Relaxed structures: BaAg2SnSe4

Films of BaAg2SnSe4 with (010) faces were cut to different thicknesses. Each has the bulk's composition, and bare surfaces. The in-plane lattice was held at the bulk's, and all atoms relaxed.

BaAg2SnSe4 (I222), relaxed in PBEsol (VASP):
{"group": "I222", "cell": {"a": 7.055, "b": 7.432, "c": 8.366}, "sites": [["Ag", "4j", 0, 0.5, 0.1769], ["Ba", "2a", 0, 0, 0], ["Se", "8k", 0.2069, 0.1987, 0.3233], ["Sn", "2c", 0, 0, 0.5]]}

The (010) surface of BaAg2SnSe4 (I222), 3.7 Å film, relaxed in PBEsol (VASP):
8
Lattice="8.3663 0 0 0 7.0551 0 0 0 15.9539" pbc="T T F"
Se 6.774 2.047 6.608
Se 1.592 5.008 6.608
Ag 1.438 0 7.977
Ag 6.929 0 7.977
Sn 0 3.528 7.977
Ba 4.183 3.528 7.977
Se 1.592 2.047 9.345
Se 6.774 5.008 9.345

The (010) surface of BaAg2SnSe4 (I222), 7.4 Å film, relaxed in PBEsol (VASP):
16
Lattice="8.3663 0 0 0 7.0551 0 0 0 19.6697" pbc="T T F"
Se 6.71 2.143 6.423
Se 1.657 4.912 6.423
Sn 0 3.528 7.736
Ag 6.919 0.275 8.084
Ba 4.183 3.528 8.108
Ag 1.447 6.78 8.084
Se 1.431 1.964 9.242
Se 6.935 5.091 9.242
Se 5.614 1.564 10.428
Se 2.752 5.492 10.428
Ba 0 0 11.562
Ag 2.736 3.253 11.586
Ag 5.63 3.802 11.586
Sn 4.183 0 11.933
Se 2.527 1.384 13.247
Se 5.84 5.671 13.247

The (010) surface of BaAg2SnSe4 (I222), 11.1 Å film, relaxed in PBEsol (VASP):
24
Lattice="8.3663 0 0 0 7.0551 0 0 0 23.3855" pbc="T T F"
Se 6.728 2.15 6.396
Se 1.638 4.905 6.396
Sn 0 3.528 7.747
Ag 6.942 0.214 7.976
Ag 1.424 6.841 7.976
Ba 4.183 3.528 8.079
Se 1.431 1.967 9.244
Se 6.935 5.088 9.244
Se 5.682 1.476 10.249
Se 2.684 5.58 10.249
Ba 0 0 11.693
Sn 4.183 0 11.693
Ag 2.689 3.528 11.693
Ag 5.678 3.528 11.693
Se 2.684 1.476 13.136
Se 5.682 5.58 13.136
Se 6.935 1.967 14.141
Se 1.431 5.088 14.141
Ba 4.183 3.528 15.307
Ag 1.424 0.214 15.409
Ag 6.942 6.841 15.409
Sn 0 3.528 15.639
Se 1.638 2.15 16.99
Se 6.728 4.905 16.99
